Computed properties of CaLaGa4 (Imm2)

CaLaGa4 was built from CaLaIn4 (Imm2) by replacing In by Ga.

How was it computed?
We optimised the atoms and lattice with plane-wave r2SCAN in our DFT code, keeping the symmetry. We then ran PBEsol+SOC (GPAW) on the result. For comparison we relaxed it with the hybrid HSE06 (our DFT code) and PBEsol (our DFT code).

Computing times, on virtual CPUs of a shared AMD EPYC server
Method | k-points | One run
r2SCAN (our DFT code) | 8×8×8 | 84 s on 1 CPU
PBEsol (our DFT code) | 8×8×8 | 49 s on 1 CPU
PBEsol+SOC (GPAW) | 8×8×8 | not given
r2SCAN+SOC (our DFT code) | 8×8×8 | 2.5 min on 2 CPUs
HISS (our DFT code) | 7×7×7 | 72 s on 6 CPUs
HSE06 (our DFT code) | 7×7×7 | 60 s on 6 CPUs
One run is the wall time to compute the 6-atom cell from scratch, at fixed geometry with those k-points, plus any analysis of its bands, orbitals and charges, which differs between methods.

HSE06 tends to make a metal's bands too wide and its moments too large, so a GGA is often nearer to measurement. The density of states is a broadened average over interpolated bands, and can be 20% or more from the value at the Fermi level itself.

Where are the atoms?
The crystal is orthorhombic (Imm2). Its primitive cell in fractional coordinates:
a, b, c = 5.952, 5.952, 5.952 Å; α, β, γ = 136.83°, 105.2°, 90.49°
Ca 0.0044 0.0044 0
Ga 0.8003 0.6099 0.1904
Ga 0.4194 0.6099 0.8096
Ga 0.5962 0.2804 0.3158
Ga 0.9646 0.2804 0.6842
La 0.3895 0.8895 0.5

What does the calculation predict?
Property | r2SCAN | HSE06 | PBEsol | PBEsol+SOC
Formation energy (eV/atom) | −0.628 | −0.610 | −0.595 | n/a
Volume per atom (Å³) | 22.12 | 22.36 | 21.43 | n/a
Bulk modulus (GPa) | n/a | 59 | 62 | n/a
Density of states at E_F (states/eV per atom) | 0.43 | 0.39 | 0.51 | 0.51
Shear modulus (GPa) | n/a | 37 | 35 | n/a
Debye temperature from elasticity (K) | n/a | 298 | 291 | n/a
Highest phonon at Γ (cm⁻¹) | 207 | 208 | 207 | n/a

It has no band gap in r2SCAN, and the states at the Fermi level are mainly Ga p and La d. It has none in HISS or HSE06 either. VdW-DF2 in the program VASP disagrees on the volume per atom, giving 24.81 Å³.

What is known of its stability?
At 0 K, r2SCAN finds no imaginary vibration at the zone centre.